Relaxed structures: ScTaGa2As2

In ScTaGa2As2, every Ga atom was replaced by Al, Cd or In. Each began in the structure of ScTaGa2As2, and the atoms and the lattice relaxed within its symmetry.

ScTaGa2As2 (F222), relaxed in LDA (SIESTA):
{"group": "F222", "cell": {"a": 5.055, "b": 8.705, "c": 8.898}, "sites": [["As", "8f", 0, 0.1593, 0], ["Ga", "8i", 0.25, 0.0823, 0.25], ["Sc", "4b", 0, 0, 0.5], ["Ta", "4d", 0.25, 0.25, 0.75]]}

ScTaAl2As2 (F222), relaxed in LDA (SIESTA):
{"group": "F222", "cell": {"a": 5.01, "b": 8.703, "c": 9.001}, "sites": [["Al", "8i", 0.25, 0.0852, 0.25], ["As", "8f", 0, 0.1579, 0], ["Sc", "4b", 0, 0, 0.5], ["Ta", "4d", 0.25, 0.25, 0.75]]}

ScTaCd2As2 (F222), unstable to distortion according to a learned potential, relaxed in LDA (SIESTA):
{"group": "F222", "cell": {"a": 5.253, "b": 8.891, "c": 9.279}, "sites": [["As", "8f", 0, 0.173, 0], ["Cd", "8i", 0.25, 0.0842, 0.25], ["Sc", "4b", 0, 0, 0.5], ["Ta", "4d", 0.25, 0.25, 0.75]]}

ScTaIn2As2 (F222), relaxed in LDA (SIESTA):
{"group": "F222", "cell": {"a": 5.296, "b": 9.063, "c": 9.284}, "sites": [["As", "8f", 0, 0.1659, 0], ["In", "8i", 0.25, 0.082, 0.25], ["Sc", "4b", 0, 0, 0.5], ["Ta", "4d", 0.25, 0.25, 0.75]]}

ScTaCd2As2 (F222), held on the lattice of ScTaGa2As2, relaxed in PBEsol (GPAW):
{"group": "F222", "cell": {"a": 5.087, "b": 8.762, "c": 8.96}, "sites": [["As", "8f", 0, 0.1703, 0], ["Cd", "8i", 0.25, 0.0856, 0.25], ["Sc", "4b", 0, 0, 0.5], ["Ta", "4d", 0.25, 0.25, 0.75]]}

ScTaCd2As2 (F222), held on the lattice of ScTaGa2As2, relaxed in LDA (SIESTA):
{"group": "F222", "cell": {"a": 5.055, "b": 8.705, "c": 8.898}, "sites": [["As", "8f", 0, 0.1708, 0], ["Cd", "8i", 0.25, 0.0846, 0.25], ["Sc", "4b", 0, 0, 0.5], ["Ta", "4d", 0.25, 0.25, 0.75]]}
